Computed properties of Cs4SnPbCl12 (P4/mmm)

Cs4SnPbCl12 was modelled from Cs2PbCl6 (Fm-3m) by replacing 50% of the Pb by Sn in an ordered pattern.

We optimised the atoms and lattice with plane-wave PBEsol in GPAW, keeping the symmetry. We then ran the hybrid HSE06 (VASP) and r2SCAN (VASP) on the result. For comparison we relaxed it with the machine-learned potential PET-OMAD-S.

Computing times, on virtual CPUs of a shared server
Method | k-points | One run
PBEsol (GPAW) | 3×3×2 | 5.8 min on 2 CPUs
r2SCAN (VASP) | 3×3×2 | not given
HSE06 (VASP) | 2×2×1 | not given
PET-OMAD-S | n/a | under 1 s on 1 CPU
One run is the wall time to compute the 18-atom cell from scratch, at fixed geometry with those k-points, plus any analysis of its bands, orbitals and charges, which differs between methods.

Spin-orbit coupling is left out of the properties listed below, though the crystal holds Pb.

The crystal is tetragonal, P4/mmm (No. 123), with a = 7.328 Å, c = 10.363 Å. Its sites are Cl 4k (0.255, 0.255, 1/2), 4j (0.236, 0.236, 0), 2g (0, 0, 0.2362), 2h (1/2, 1/2, 0.2550); Cs 4i (0, 1/2, 0.2489); Sn 1a (0, 0, 0); Pb 1d (1/2, 1/2, 1/2). Sn has 6 Cl at 2.45 Å; Pb has 6 Cl at 2.54 Å.

Band gap (eV): PBEsol gives 1.63, HSE06 gives 2.84, r2SCAN gives 1.98
Formation energy (eV/atom): PBEsol gives −1.525, PET-OMAD-S gives −1.492
Volume per atom (Å³): PBEsol gives 30.92, PET-OMAD-S gives 31.15
Bulk modulus (GPa): PET-OMAD-S gives 10
Harmonic-mean electron mass (m_e): PBEsol gives 0.656

In PBEsol the gap is direct in this ordered cell; the valence edge is mainly Cl p; the conduction edge is mainly Cl p and Pb s.

At 0 K, PET-OMAD-S finds no imaginary vibration in a supercell of 72 atoms.